Relaxed structures: Ta2Pt9In

One point defect at a time was put into Ta2Pt9In: Pt vacancy (site 2 of 4); Ta-on-Pt antisite (site 4 of 4). The perfect cell has 24 atoms. Its lattice was held, and the atoms relaxed.

A neutral Pt vacancy (site 2 of 4) in Ta2Pt9In (P4/mmm), 24-atom cell, relaxed in r2SCAN:
{"group": "Fmmm", "cell": {"a": 7.962, "b": 7.962, "c": 23.998}, "sites": [["In", "8c", 0, 0.25, 0.25], ["Pt", "4a", 0, 0, 0], ["Pt", "8d", 0.25, 0, 0.25], ["Pt", "8e", 0.25, 0.25, 0], ["Pt", "8i", 0, 0, 0.1594], ["Pt", "8i", 0, 0, 0.3385], ["Pt", "16j", 0.25, 0.25, 0.1607], ["Pt", "16n", 0.2421, 0, 0.4201], ["Ta", "16m", 0, 0.2438, 0.4177]]}

A neutral Pt vacancy (site 2 of 4) in Ta2Pt9In (P4/mmm), 24-atom cell, relaxed in PBEsol:
{"group": "Fmmm", "cell": {"a": 7.924, "b": 7.924, "c": 23.874}, "sites": [["In", "8c", 0, 0.25, 0.25], ["Pt", "4a", 0, 0, 0], ["Pt", "8d", 0.25, 0, 0.25], ["Pt", "8e", 0.25, 0.25, 0], ["Pt", "8i", 0, 0, 0.1599], ["Pt", "8i", 0, 0, 0.3385], ["Pt", "16j", 0.25, 0.25, 0.161], ["Pt", "16n", 0.2438, 0, 0.4198], ["Ta", "16m", 0, 0.2443, 0.4178]]}

A neutral Ta-on-Pt antisite (site 4 of 4) in Ta2Pt9In (P4/mmm), 24-atom cell, relaxed in r2SCAN:
24
Lattice="-3.9811 3.9811 0 3.9811 3.9811 0 0 -3.9811 -11.9989" pbc="T T T"
Ta 0 -1.991 -9.977
Pt -1.991 0 -9.883
Pt 1.991 0 -9.883
Pt 0 1.991 -9.821
Ta 0 0.029 -8.009
Ta 0 3.952 -8.009
Pt -2.073 1.991 -7.949
Pt 2.073 1.991 -7.949
Pt 0 1.991 -5.986
Pt -1.991 3.981 -5.982
Pt 1.991 3.981 -5.982
Pt 0 5.972 -5.961
Pt -1.991 1.991 -4.055
Pt 1.991 1.991 -4.055
Ta 0 0.013 -3.963
Ta 0 3.968 -3.963
Pt 0 1.991 -2.136
Pt -1.991 3.981 -2.122
Pt 1.991 3.981 -2.122
Pt 0 5.972 -2.138
Pt -1.881 1.991 -0.006
Pt 1.881 1.991 -0.006
In 0 4.106 -0.014
In 0 7.837 -0.014

A neutral Ta-on-Pt antisite (site 4 of 4) in Ta2Pt9In (P4/mmm), 24-atom cell, relaxed in PBEsol:
24
Lattice="-3.9618 3.9618 0 3.9618 3.9618 0 0 -3.9618 -11.937" pbc="T T T"
Ta 0 -1.981 -9.928
Pt -1.981 0 -9.834
Pt 1.981 0 -9.834
Pt 0 1.981 -9.785
Ta 0 0.03 -7.964
Ta 0 3.932 -7.964
Pt -2.056 1.981 -7.912
Pt 2.056 1.981 -7.912
Pt 0 1.981 -5.953
Pt -1.981 3.962 -5.953
Pt 1.981 3.962 -5.953
Pt 0 5.943 -5.936
Pt -1.982 1.981 -4.03
Pt 1.982 1.981 -4.03
Ta 0 0.012 -3.946
Ta 0 3.95 -3.946
Pt 0 1.981 -2.114
Pt -1.981 3.962 -2.106
Pt 1.981 3.962 -2.106
Pt 0 5.943 -2.12
Pt -1.89 1.981 -0.007
Pt 1.89 1.981 -0.007
In 0 4.071 -0.015
In 0 7.815 -0.015
